Crystal record: Ta2Si4C3Ge3 (P3m1)

This crystal was derived from Sn2Si4C3Ge3 (P3m1; itself made from SiC by substitution) by replacing Sn by Ta.

Structure relaxed by rev-vdW-DF2 in the program VASP.

Computing times, on virtual CPUs of a shared server
Method | k-points | One run
rev-vdW-DF2 (VASP) | 12×12×2 | 2.3 min on 12 CPUs
One run is the wall time to compute the 12-atom cell from scratch, at fixed geometry with those k-points, plus any analysis of its bands, orbitals and charges, which differs between methods.

A machine-learned potential finds that this structure, once disturbed, distorts and gains at least 115 meV per atom. The density of states is a broadened average over interpolated bands, and can be 20% or more from the value at the Fermi level itself. The formation energy's elemental references include diamond-cubic C.

Trigonal, P3m1 (No. 156), with a = 3.088 Å, c = 21.080 Å
C 1b (1/3, 2/3, 0.8825), 1b (1/3, 2/3, 0.3482), 1a (0, 0, 0.2289)
Si 1c (2/3, 1/3, 0.8596), 1a (0, 0, 0.3187), 1c (2/3, 1/3, 0.1986), 1b (1/3, 2/3, 0.4383)
Ge 1c (2/3, 1/3, 0.7410), 1a (0, 0, 0.5190), 1c (2/3, 1/3, 0.0847)
Ta 1a (0, 0, 0.6418), 1b (1/3, 2/3, 0.9849)

In rev-vdW-DF2 it is unstable against its elements.

Property | rev-vdW-DF2
Formation energy (eV/atom) | 0.144
Volume per atom (Å³) | 14.50
Density of states within 0.4 eV of E_F (states/eV per atom) | 0.38

It has no band gap in rev-vdW-DF2.